Relaxed structures: Nb3Ru

In Nb3Ru, one Nb atom in 24 (next to 8 Nb) was replaced by Ti, Mo or Hf. All runs used one cell of 32 atoms, in which the atoms and the lattice relaxed.

Nb3Ru (Fm-3m), relaxed in r2SCAN:
{"group": "Fm-3m", "cell": {"a": 6.431}, "sites": [["Nb", "4a", 0, 0, 0], ["Nb", "8c", 0.25, 0.25, 0.25], ["Ru", "4b", 0, 0, 0.5]]}

Nb3Ru (Fm-3m), relaxed in PBEsol:
{"group": "Fm-3m", "cell": {"a": 6.383}, "sites": [["Nb", "4a", 0, 0, 0], ["Nb", "8c", 0.25, 0.25, 0.25], ["Ru", "4b", 0, 0, 0.5]]}

Nb3Ru (Fm-3m), relaxed in r2SCAN+D3(BJ)-ATM:
{"group": "Fm-3m", "cell": {"a": 6.412}, "sites": [["Nb", "4a", 0, 0, 0], ["Nb", "8c", 0.25, 0.25, 0.25], ["Ru", "4b", 0, 0, 0.5]]}

Nb3Ru (Fm-3m), relaxed in HSE06:
{"group": "Fm-3m", "cell": {"a": 6.399}, "sites": [["Nb", "4a", 0, 0, 0], ["Nb", "8c", 0.25, 0.25, 0.25], ["Ru", "4b", 0, 0, 0.5]]}

Ti substituting for Nb (next to 8 Nb) in Nb3Ru (Fm-3m), 1 in 24, relaxed in r2SCAN:
{"group": "Fm-3m", "cell": {"a": 12.85}, "sites": [["Nb", "4b", 0, 0, 0.5], ["Nb", "24d", 0, 0.25, 0.25], ["Nb", "32f", 0.1249, 0.1249, 0.3751], ["Nb", "32f", 0.1255, 0.1255, 0.1255], ["Ru", "8c", 0.25, 0.25, 0.25], ["Ru", "24e", 0, 0, 0.2478], ["Ti", "4a", 0, 0, 0]]}

Ti substituting for Nb (next to 8 Nb) in Nb3Ru (Fm-3m), 1 in 24, relaxed in PBEsol:
{"group": "Fm-3m", "cell": {"a": 12.751}, "sites": [["Nb", "4b", 0, 0, 0.5], ["Nb", "24d", 0, 0.25, 0.25], ["Nb", "32f", 0.1249, 0.1249, 0.3751], ["Nb", "32f", 0.1252, 0.1252, 0.1252], ["Ru", "8c", 0.25, 0.25, 0.25], ["Ru", "24e", 0, 0, 0.2482], ["Ti", "4a", 0, 0, 0]]}

Ti substituting for Nb (next to 8 Nb) in Nb3Ru (Fm-3m), 1 in 24, relaxed in r2SCAN+D3(BJ)-ATM:
{"group": "Fm-3m", "cell": {"a": 12.812}, "sites": [["Nb", "4b", 0, 0, 0.5], ["Nb", "24d", 0, 0.25, 0.25], ["Nb", "32f", 0.1249, 0.1249, 0.3751], ["Nb", "32f", 0.1255, 0.1255, 0.1255], ["Ru", "8c", 0.25, 0.25, 0.25], ["Ru", "24e", 0, 0, 0.2478], ["Ti", "4a", 0, 0, 0]]}

Ti substituting for Nb (next to 8 Nb) in Nb3Ru (Fm-3m), 1 in 24, relaxed in HSE06:
{"group": "Fm-3m", "cell": {"a": 12.788}, "sites": [["Nb", "4b", 0, 0, 0.5], ["Nb", "24d", 0, 0.25, 0.25], ["Nb", "32f", 0.1249, 0.1249, 0.3751], ["Nb", "32f", 0.1257, 0.1257, 0.1257], ["Ru", "8c", 0.25, 0.25, 0.25], ["Ru", "24e", 0, 0, 0.2475], ["Ti", "4a", 0, 0, 0]]}

Mo substituting for Nb (next to 8 Nb) in Nb3Ru (Fm-3m), 1 in 24, relaxed in r2SCAN:
{"group": "Fm-3m", "cell": {"a": 12.849}, "sites": [["Mo", "4a", 0, 0, 0], ["Nb", "4b", 0, 0, 0.5], ["Nb", "24d", 0, 0.25, 0.25], ["Nb", "32f", 0.1242, 0.1242, 0.1242], ["Nb", "32f", 0.1253, 0.1253, 0.3747], ["Ru", "8c", 0.25, 0.25, 0.25], ["Ru", "24e", 0, 0, 0.2496]]}

Mo substituting for Nb (next to 8 Nb) in Nb3Ru (Fm-3m), 1 in 24, relaxed in PBEsol:
{"group": "Fm-3m", "cell": {"a": 12.753}, "sites": [["Mo", "4a", 0, 0, 0], ["Nb", "4b", 0, 0, 0.5], ["Nb", "24d", 0, 0.25, 0.25], ["Nb", "32f", 0.1243, 0.1243, 0.1243], ["Nb", "32f", 0.1253, 0.1253, 0.3747], ["Ru", "8c", 0.25, 0.25, 0.25], ["Ru", "24e", 0, 0, 0.2496]]}

Mo substituting for Nb (next to 8 Nb) in Nb3Ru (Fm-3m), 1 in 24, relaxed in r2SCAN+D3(BJ)-ATM:
{"group": "Fm-3m", "cell": {"a": 12.812}, "sites": [["Mo", "4a", 0, 0, 0], ["Nb", "4b", 0, 0, 0.5], ["Nb", "24d", 0, 0.25, 0.25], ["Nb", "32f", 0.1242, 0.1242, 0.1242], ["Nb", "32f", 0.1253, 0.1253, 0.3747], ["Ru", "8c", 0.25, 0.25, 0.25], ["Ru", "24e", 0, 0, 0.2496]]}

Mo substituting for Nb (next to 8 Nb) in Nb3Ru (Fm-3m), 1 in 24, relaxed in HSE06:
{"group": "Fm-3m", "cell": {"a": 12.785}, "sites": [["Mo", "4a", 0, 0, 0], ["Nb", "4b", 0, 0, 0.5], ["Nb", "24d", 0, 0.25, 0.25], ["Nb", "32f", 0.1242, 0.1242, 0.1242], ["Nb", "32f", 0.1253, 0.1253, 0.3747], ["Ru", "8c", 0.25, 0.25, 0.25], ["Ru", "24e", 0, 0, 0.2495]]}

Hf substituting for Nb (next to 8 Nb) in Nb3Ru (Fm-3m), 1 in 24, relaxed in r2SCAN:
{"group": "Fm-3m", "cell": {"a": 12.883}, "sites": [["Hf", "4a", 0, 0, 0], ["Nb", "4b", 0, 0, 0.5], ["Nb", "24d", 0, 0.25, 0.25], ["Nb", "32f", 0.1245, 0.1245, 0.3755], ["Nb", "32f", 0.127, 0.127, 0.127], ["Ru", "8c", 0.25, 0.25, 0.25], ["Ru", "24e", 0, 0, 0.2488]]}

Hf substituting for Nb (next to 8 Nb) in Nb3Ru (Fm-3m), 1 in 24, relaxed in PBEsol:
{"group": "Fm-3m", "cell": {"a": 12.784}, "sites": [["Hf", "4a", 0, 0, 0], ["Nb", "4b", 0, 0, 0.5], ["Nb", "24d", 0, 0.25, 0.25], ["Nb", "32f", 0.1246, 0.1246, 0.3754], ["Nb", "32f", 0.1266, 0.1266, 0.1266], ["Ru", "8c", 0.25, 0.25, 0.25], ["Ru", "24e", 0, 0, 0.2494]]}

Hf substituting for Nb (next to 8 Nb) in Nb3Ru (Fm-3m), 1 in 24, relaxed in r2SCAN+D3(BJ)-ATM:
{"group": "Fm-3m", "cell": {"a": 12.845}, "sites": [["Hf", "4a", 0, 0, 0], ["Nb", "4b", 0, 0, 0.5], ["Nb", "24d", 0, 0.25, 0.25], ["Nb", "32f", 0.1245, 0.1245, 0.3755], ["Nb", "32f", 0.127, 0.127, 0.127], ["Ru", "8c", 0.25, 0.25, 0.25], ["Ru", "24e", 0, 0, 0.2488]]}

Hf substituting for Nb (next to 8 Nb) in Nb3Ru (Fm-3m), 1 in 24, relaxed in HSE06:
{"group": "Fm-3m", "cell": {"a": 12.824}, "sites": [["Hf", "4a", 0, 0, 0], ["Nb", "4b", 0, 0, 0.5], ["Nb", "24d", 0, 0.25, 0.25], ["Nb", "32f", 0.1244, 0.1244, 0.3756], ["Nb", "32f", 0.1275, 0.1275, 0.1275], ["Ru", "8c", 0.25, 0.25, 0.25], ["Ru", "24e", 0, 0, 0.2485]]}
